La2SeS3 (Imm2)

This crystal was modelled from LaSe2 (Immm) by replacing 75% of the Se by S in an ordered pattern.

Method
r2SCAN: meta-GGA DFT (our DFT code), gave the structure
HSE06: hybrid DFT (VASP), at the r2SCAN geometry
PBEsol: plane-wave DFT (our DFT code), relaxed for itself

Computing times, on virtual CPUs of a shared AMD EPYC server
Method | k-points | One run
r2SCAN (our DFT code) | 6×6×6 | 62 s on 1 CPU
PBEsol (our DFT code) | 6×6×6 | 37 s on 1 CPU
MN12-L (VASP) | 6×6×6 | not given
HSE06 (VASP) | 3×3×3 | not given
HISS+SOC (our DFT code) | 3×3×3 | 2.7 min on 2 CPUs
One run is the wall time to compute the 6-atom cell from scratch, at fixed geometry with those k-points, plus any analysis of its bands, orbitals and charges, which differs between methods.

The formation energy's elemental references include the S8 molecule.

Structure
data_La2SeS3
_symmetry_space_group_name_H-M 'Imm2'
_symmetry_Int_Tables_number 44
_cell_length_a 4.282
_cell_length_b 13.676
_cell_length_c 5.588
_cell_angle_alpha 90
_cell_angle_beta 90
_cell_angle_gamma 90
loop_
_atom_site_label
_atom_site_fract_x
_atom_site_fract_y
_atom_site_fract_z
Se1 0 0 0.7142
S1 0 0 0.3111
S2 0 0.287 0.4943
La1 0 0.3475 0.993

La has 6 S at 2.82 to 3.16 and 2 Se at 3.23 Å.

Stability
At 0 K, r2SCAN finds no imaginary vibration at the zone centre. Its r2SCAN energy of mixing from LaSe2 and LaS2 in the Immm structure is −16 meV/atom.

Properties
Property | Method and value
Band gap (eV) | r2SCAN gives 1.79, HSE06 gives 2.48, PBEsol gives 1.20
Formation energy (eV/atom) | r2SCAN gives −2.110, PBEsol gives −1.846
Volume per atom (Å³) | r2SCAN gives 27.27, PBEsol gives 25.95
Mean static permittivity | r2SCAN gives 15.0, PBEsol gives 15.0
Bulk modulus (GPa) | PBEsol gives 53
Harmonic-mean electron mass (m_e) | r2SCAN gives 0.493, PBEsol gives 0.443

In r2SCAN the gap is indirect; the valence edge is mainly S p; the conduction edge is mainly Se p and S p. MN12-L in the program VASP disagrees on the harmonic-mean electron mass, giving 0.661 m_e.